Tetragonal Mn6AgZnCN from first principles

This crystal was modelled from Mn6AgZnN2 (P4/mmm; itself made from Mn3ZnN by substitution) by making a 2 + 2 superlattice of N and C (001) planes.

Structure relaxed by PBEsol in the program VASP. Relaxed separately: the machine-learned potential PET-OMat-S.

Computing times, on virtual CPUs of a shared server
Method | k-points | One run
PBEsol (VASP) | 8×8×2 | 5.5 min on 16 CPUs
PET-OMat-S | n/a | under 1 s on 1 CPU
One run is the wall time to compute the 20-atom cell from scratch, at fixed geometry with those k-points, plus any analysis of its bands, orbitals and charges, which differs between methods.

The density of states is a broadened average over interpolated bands, and can be 20% or more from the value at the Fermi level itself. The formation energy's elemental references include diamond-cubic C and antiferromagnetic fcc Mn. The spins were started parallel, and another order may lie lower.

data_Mn6AgZnCN
_symmetry_space_group_name_H-M 'P4/mmm'
_symmetry_Int_Tables_number 123
_cell_length_a 3.79
_cell_length_b 3.79
_cell_length_c 15.38
_cell_angle_alpha 90
_cell_angle_beta 90
_cell_angle_gamma 90
loop_
_atom_site_label
_atom_site_fract_x
_atom_site_fract_y
_atom_site_fract_z
C1 0.5 0.5 0.1263
N1 0.5 0.5 0.3748
Mn1 0 0.5 0.1342
Mn2 0 0.5 0.3642
Mn3 0.5 0.5 0.2517
Mn4 0.5 0.5 0
Mn5 0.5 0.5 0.5
Zn1 0 0 0.2485
Ag1 0 0 0
Ag2 0 0 0.5

Property | Method and value
Formation energy (eV/atom) | PBEsol gives −0.094, PET-OMat-S gives −0.109
Spin moment per atom (μB) | PBEsol gives 1.10
Volume per atom (Å³) | PBEsol gives 11.04, PET-OMat-S gives 11.82
Bulk modulus (GPa) | PET-OMat-S gives 91
Density of states within 0.4 eV of E_F (states/eV per atom) | PBEsol gives 0.88

It has no band gap in PBEsol, and the states at the Fermi level are mainly Mn d.

At 0 K, PET-OMat-S finds no imaginary vibration in a supercell of 80 atoms.